Relaxed structures: VMo2CrO6

Hydrostatic pressure was applied to VMo2CrO6. The atoms and the lattice relaxed at each pressure.

VMo2CrO6 (R3), relaxed in PBEsol (our DFT code):
{"group": "R3", "cell": {"a": 4.613, "c": 15.669}, "sites": [["Cr", "3a", 0, 0, 0.9872], ["Mo", "3a", 0, 0, 0.3145], ["Mo", "3a", 0, 0, 0.814], ["O", "9b", 0.0031, 0.6607, 0.2351], ["O", "9b", 0.0035, 0.3284, 0.0668], ["V", "3a", 0, 0, 0.4881]]}

VMo2CrO6 (R3), relaxed in LDA (VASP):
{"group": "R3", "cell": {"a": 4.579, "c": 15.592}, "sites": [["Cr", "3a", 0, 0, 0.9872], ["Mo", "3a", 0, 0, 0.3144], ["Mo", "3a", 0, 0, 0.814], ["O", "9b", 0.0033, 0.6604, 0.2352], ["O", "9b", 0.0035, 0.3277, 0.0668], ["V", "3a", 0, 0, 0.488]]}

VMo2CrO6 (R3), relaxed in r2SCAN+rVV10 (our DFT code):
{"group": "R3", "cell": {"a": 4.629, "c": 15.698}, "sites": [["Cr", "3a", 0, 0, 0.9872], ["Mo", "3a", 0, 0, 0.3143], ["Mo", "3a", 0, 0, 0.8139], ["O", "9b", 0.0034, 0.6615, 0.2352], ["O", "9b", 0.004, 0.3414, 0.7334], ["V", "3a", 0, 0, 0.4883]]}

VMo2CrO6 (R3), relaxed in rMS-RPBEl (VASP):
{"group": "R3", "cell": {"a": 4.676, "c": 15.783}, "sites": [["Cr", "3a", 0, 0, 0.9868], ["Mo", "3a", 0, 0, 0.3146], ["Mo", "3a", 0, 0, 0.8141], ["O", "9b", 0.002, 0.3394, 0.7336], ["O", "9b", 0.0031, 0.6633, 0.235], ["V", "3a", 0, 0, 0.4882]]}

VMo2CrO6 (R3), relaxed in HSE06 (our DFT code):
{"group": "R3", "cell": {"a": 4.607, "c": 15.637}, "sites": [["Cr", "3a", 0, 0, 0.9866], ["Mo", "3a", 0, 0, 0.3147], ["Mo", "3a", 0, 0, 0.8144], ["O", "9b", 0.0016, 0.3395, 0.7334], ["O", "9b", 0.0025, 0.6734, 0.5685], ["V", "3a", 0, 0, 0.4881]]}

VMo2CrO6 (R3), relaxed in HSE12s (our DFT code):
{"group": "R3", "cell": {"a": 4.605, "c": 15.525}, "sites": [["Cr", "3a", 0, 0, 0.9868], ["Mo", "3a", 0, 0, 0.3146], ["Mo", "3a", 0, 0, 0.8141], ["O", "9b", 0.0008, 0.6715, 0.5685], ["O", "9b", 0.006, 0.3346, 0.0666], ["V", "3a", 0, 0, 0.4886]]}

VMo2CrO6 (R3), at 2 GPa, relaxed in r2SCAN (our DFT code):
{"group": "R3", "cell": {"a": 4.629, "c": 15.693}, "sites": [["Cr", "3a", 0, 0, 0.0129], ["Mo", "3a", 0, 0, 0.1861], ["Mo", "3a", 0, 0, 0.6856], ["O", "9b", 0.0082, 0.6716, 0.0982], ["O", "9b", 0.0082, 0.3372, 0.5999], ["V", "3a", 0, 0, 0.5117]]}

VMo2CrO6 (R3), at 2 GPa, relaxed in PBEsol (our DFT code):
{"group": "R3", "cell": {"a": 4.599, "c": 15.649}, "sites": [["Cr", "3a", 0, 0, 0.0129], ["Mo", "3a", 0, 0, 0.1859], ["Mo", "3a", 0, 0, 0.6855], ["O", "9b", 0.0088, 0.3389, 0.5999], ["O", "9b", 0.0094, 0.6724, 0.0982], ["V", "3a", 0, 0, 0.512]]}

VMo2CrO6 (R3), at 2 GPa, relaxed in r2SCAN+rVV10 (our DFT code):
{"group": "R3", "cell": {"a": 4.614, "c": 15.68}, "sites": [["Cr", "3a", 0, 0, 0.0129], ["Mo", "3a", 0, 0, 0.1861], ["Mo", "3a", 0, 0, 0.6856], ["O", "9b", 0.0084, 0.6714, 0.0982], ["O", "9b", 0.0085, 0.3382, 0.5998], ["V", "3a", 0, 0, 0.5118]]}

VMo2CrO6 (R3), at 2 GPa, relaxed in HSE06 (our DFT code):
{"group": "R3", "cell": {"a": 4.594, "c": 15.62}, "sites": [["Cr", "3a", 0, 0, 0.0135], ["Mo", "3a", 0, 0, 0.1856], ["Mo", "3a", 0, 0, 0.6853], ["O", "9b", 0.0065, 0.3355, 0.5999], ["O", "9b", 0.007, 0.669, 0.0982], ["V", "3a", 0, 0, 0.5119]]}

VMo2CrO6 (R3), at 2 GPa, relaxed in HSE12s (our DFT code):
{"group": "R3", "cell": {"a": 4.591, "c": 15.513}, "sites": [["Cr", "3a", 0, 0, 0.0133], ["Mo", "3a", 0, 0, 0.1858], ["Mo", "3a", 0, 0, 0.6853], ["O", "9b", 0.0006, 0.3389, 0.2667], ["O", "9b", 0.0052, 0.6674, 0.0981], ["V", "3a", 0, 0, 0.5115]]}

VMo2CrO6 (R3), at 4 GPa, relaxed in r2SCAN (our DFT code):
{"group": "R3", "cell": {"a": 4.615, "c": 15.675}, "sites": [["Cr", "3a", 0, 0, 0.013], ["Mo", "3a", 0, 0, 0.1861], ["Mo", "3a", 0, 0, 0.6855], ["O", "9b", 0.0078, 0.671, 0.0982], ["O", "9b", 0.0085, 0.3378, 0.5999], ["V", "3a", 0, 0, 0.5118]]}

VMo2CrO6 (R3), at 4 GPa, relaxed in PBEsol (our DFT code):
{"group": "R3", "cell": {"a": 4.586, "c": 15.63}, "sites": [["Cr", "3a", 0, 0, 0.987], ["Mo", "3a", 0, 0, 0.3145], ["Mo", "3a", 0, 0, 0.8141], ["O", "9b", 0.0031, 0.3272, 0.0668], ["O", "9b", 0.0041, 0.6611, 0.2352], ["V", "3a", 0, 0, 0.4879]]}

VMo2CrO6 (R3), at 4 GPa, relaxed in r2SCAN+rVV10 (our DFT code):
{"group": "R3", "cell": {"a": 4.601, "c": 15.662}, "sites": [["Cr", "3a", 0, 0, 0.987], ["Mo", "3a", 0, 0, 0.3144], ["Mo", "3a", 0, 0, 0.814], ["O", "9b", 0.0035, 0.3283, 0.0668], ["O", "9b", 0.0044, 0.662, 0.2352], ["V", "3a", 0, 0, 0.4881]]}

VMo2CrO6 (R3), at 4 GPa, relaxed in HSE06 (our DFT code):
{"group": "R3", "cell": {"a": 4.581, "c": 15.602}, "sites": [["Cr", "3a", 0, 0, 0.0135], ["Mo", "3a", 0, 0, 0.1855], ["Mo", "3a", 0, 0, 0.6852], ["O", "9b", 0.0068, 0.3361, 0.5999], ["O", "9b", 0.0073, 0.6688, 0.0982], ["V", "3a", 0, 0, 0.512]]}

VMo2CrO6 (R3), at 4 GPa, relaxed in HSE12s (our DFT code):
{"group": "R3", "cell": {"a": 4.577, "c": 15.5}, "sites": [["Cr", "3a", 0, 0, 0.0134], ["Mo", "3a", 0, 0, 0.1857], ["Mo", "3a", 0, 0, 0.6853], ["O", "9b", 0.0054, 0.3334, 0.6], ["O", "9b", 0.0056, 0.6674, 0.0981], ["V", "3a", 0, 0, 0.5116]]}

VMo2CrO6 (R3), at 6 GPa, relaxed in r2SCAN (our DFT code):
{"group": "R3", "cell": {"a": 4.601, "c": 15.657}, "sites": [["Cr", "3a", 0, 0, 0.987], ["Mo", "3a", 0, 0, 0.3145], ["Mo", "3a", 0, 0, 0.814], ["O", "9b", 0.0037, 0.3284, 0.0668], ["O", "9b", 0.0038, 0.6627, 0.2352], ["V", "3a", 0, 0, 0.4882]]}

VMo2CrO6 (R3), at 6 GPa, relaxed in PBEsol (our DFT code):
{"group": "R3", "cell": {"a": 4.573, "c": 15.611}, "sites": [["Cr", "3a", 0, 0, 0.987], ["Mo", "3a", 0, 0, 0.3146], ["Mo", "3a", 0, 0, 0.8141], ["O", "9b", 0.0029, 0.3266, 0.0668], ["O", "9b", 0.0046, 0.6612, 0.2352], ["V", "3a", 0, 0, 0.4877]]}

VMo2CrO6 (R3), at 6 GPa, relaxed in r2SCAN+rVV10 (our DFT code):
{"group": "R3", "cell": {"a": 4.589, "c": 15.644}, "sites": [["Cr", "3a", 0, 0, 0.013], ["Mo", "3a", 0, 0, 0.1859], ["Mo", "3a", 0, 0, 0.6855], ["O", "9b", 0.0087, 0.3389, 0.5999], ["O", "9b", 0.0093, 0.6712, 0.0981], ["V", "3a", 0, 0, 0.512]]}

VMo2CrO6 (R3), at 6 GPa, relaxed in HSE06 (our DFT code):
{"group": "R3", "cell": {"a": 4.568, "c": 15.585}, "sites": [["Cr", "3a", 0, 0, 0.9864], ["Mo", "3a", 0, 0, 0.3148], ["Mo", "3a", 0, 0, 0.8145], ["O", "9b", 0.002, 0.6742, 0.5685], ["O", "9b", 0.0033, 0.3404, 0.7334], ["V", "3a", 0, 0, 0.4879]]}

VMo2CrO6 (R3), at 6 GPa, relaxed in HSE12s (our DFT code):
{"group": "R3", "cell": {"a": 4.564, "c": 15.488}, "sites": [["Cr", "3a", 0, 0, 0.9866], ["Mo", "3a", 0, 0, 0.3147], ["Mo", "3a", 0, 0, 0.8143], ["O", "9b", 0.0006, 0.6726, 0.5686], ["O", "9b", 0.0008, 0.339, 0.7333], ["V", "3a", 0, 0, 0.4882]]}

VMo2CrO6 (R3), at 8 GPa, relaxed in r2SCAN (our DFT code):
{"group": "R3", "cell": {"a": 4.59, "c": 15.636}, "sites": [["Cr", "3a", 0, 0, 0.013], ["Mo", "3a", 0, 0, 0.186], ["Mo", "3a", 0, 0, 0.6855], ["O", "9b", 0.0086, 0.3387, 0.5999], ["O", "9b", 0.0091, 0.6713, 0.0981], ["V", "3a", 0, 0, 0.512]]}

VMo2CrO6 (R3), at 8 GPa, relaxed in PBEsol (our DFT code):
{"group": "R3", "cell": {"a": 4.561, "c": 15.592}, "sites": [["Cr", "3a", 0, 0, 0.0131], ["Mo", "3a", 0, 0, 0.1858], ["Mo", "3a", 0, 0, 0.6854], ["O", "9b", 0.01, 0.3406, 0.5998], ["O", "9b", 0.0104, 0.672, 0.0981], ["V", "3a", 0, 0, 0.5124]]}

VMo2CrO6 (R3), at 8 GPa, relaxed in LDA (VASP):
{"group": "R3", "cell": {"a": 4.532, "c": 15.527}, "sites": [["Cr", "3a", 0, 0, 0.9869], ["Mo", "3a", 0, 0, 0.3146], ["Mo", "3a", 0, 0, 0.8142], ["O", "9b", 0.0026, 0.326, 0.0668], ["O", "9b", 0.0052, 0.6614, 0.2353], ["V", "3a", 0, 0, 0.4877]]}

VMo2CrO6 (R3), at 8 GPa, relaxed in r2SCAN+rVV10 (our DFT code):
{"group": "R3", "cell": {"a": 4.576, "c": 15.625}, "sites": [["Cr", "3a", 0, 0, 0.9869], ["Mo", "3a", 0, 0, 0.3145], ["Mo", "3a", 0, 0, 0.8141], ["O", "9b", 0.0027, 0.3271, 0.0668], ["O", "9b", 0.0044, 0.6761, 0.5685], ["V", "3a", 0, 0, 0.4878]]}

VMo2CrO6 (R3), at 8 GPa, relaxed in rMS-RPBEl (VASP):
{"group": "R3", "cell": {"a": 4.617, "c": 15.709}, "sites": [["Cr", "3a", 0, 0, 0.0134], ["Mo", "3a", 0, 0, 0.1857], ["Mo", "3a", 0, 0, 0.6852], ["O", "9b", 0.0072, 0.3377, 0.5997], ["O", "9b", 0.0076, 0.6693, 0.0983], ["V", "3a", 0, 0, 0.5122]]}

VMo2CrO6 (R3), at 8 GPa, relaxed in HSE06 (our DFT code):
{"group": "R3", "cell": {"a": 4.556, "c": 15.569}, "sites": [["Cr", "3a", 0, 0, 0.0136], ["Mo", "3a", 0, 0, 0.1854], ["Mo", "3a", 0, 0, 0.6852], ["O", "9b", 0.0073, 0.3372, 0.5999], ["O", "9b", 0.0078, 0.6685, 0.0981], ["V", "3a", 0, 0, 0.5122]]}

VMo2CrO6 (R3), at 8 GPa, relaxed in HSE12s (our DFT code):
{"group": "R3", "cell": {"a": 4.552, "c": 15.467}, "sites": [["Cr", "3a", 0, 0, 0.9865], ["Mo", "3a", 0, 0, 0.3148], ["Mo", "3a", 0, 0, 0.8144], ["O", "9b", 0.0003, 0.673, 0.5686], ["O", "9b", 0.0015, 0.3394, 0.7333], ["V", "3a", 0, 0, 0.4881]]}
